Relaxed structures: Rb2SnBr6

In Rb2SnBr6, every Sn atom was replaced by Pd or Te. Each began in the structure of Rb2SnBr6, and the atoms and the lattice relaxed within its symmetry.

Rb2SnBr6 (Fm-3m), relaxed in r2SCAN (VASP):
{"group": "Fm-3m", "cell": {"a": 10.752}, "sites": [["Br", "24e", 0, 0, 0.2439], ["Rb", "8c", 0.25, 0.25, 0.25], ["Sn", "4a", 0, 0, 0]]}

Rb2SnBr6 (Fm-3m), relaxed in WC (GPAW):
{"group": "Fm-3m", "cell": {"a": 10.656}, "sites": [["Br", "24e", 0, 0, 0.2457], ["Rb", "8c", 0.25, 0.25, 0.25], ["Sn", "4a", 0, 0, 0]]}

Rb2SnBr6 (Fm-3m), relaxed in r2SCAN+rVV10 (VASP):
{"group": "Fm-3m", "cell": {"a": 10.59}, "sites": [["Br", "24e", 0, 0, 0.2466], ["Rb", "8c", 0.25, 0.25, 0.25], ["Sn", "4a", 0, 0, 0]]}

Rb2SnBr6 (Fm-3m), relaxed in vdW-DF (SIESTA):
{"group": "Fm-3m", "cell": {"a": 10.874}, "sites": [["Br", "24e", 0, 0, 0.2482], ["Rb", "8c", 0.25, 0.25, 0.25], ["Sn", "4a", 0, 0, 0]]}

Rb2PdBr6 (Fm-3m), relaxed in vdW-DF (SIESTA):
{"group": "Fm-3m", "cell": {"a": 10.591}, "sites": [["Br", "24e", 0, 0, 0.242], ["Pd", "4a", 0, 0, 0], ["Rb", "8c", 0.25, 0.25, 0.25]]}

Rb2TeBr6 (Fm-3m), unstable to distortion according to a learned potential, relaxed in WC (GPAW):
{"group": "Fm-3m", "cell": {"a": 10.742}, "sites": [["Br", "24e", 0, 0, 0.2516], ["Rb", "8c", 0.25, 0.25, 0.25], ["Te", "4a", 0, 0, 0]]}

Rb2TeBr6 (Fm-3m), unstable to distortion according to a learned potential, relaxed in r2SCAN+rVV10 (VASP):
{"group": "Fm-3m", "cell": {"a": 10.708}, "sites": [["Br", "24e", 0, 0, 0.2527], ["Rb", "8c", 0.25, 0.25, 0.25], ["Te", "4a", 0, 0, 0]]}

Rb2TeBr6 (Fm-3m), unstable to distortion according to a learned potential, relaxed in vdW-DF (SIESTA):
{"group": "Fm-3m", "cell": {"a": 10.976}, "sites": [["Br", "24e", 0, 0, 0.2531], ["Rb", "8c", 0.25, 0.25, 0.25], ["Te", "4a", 0, 0, 0]]}
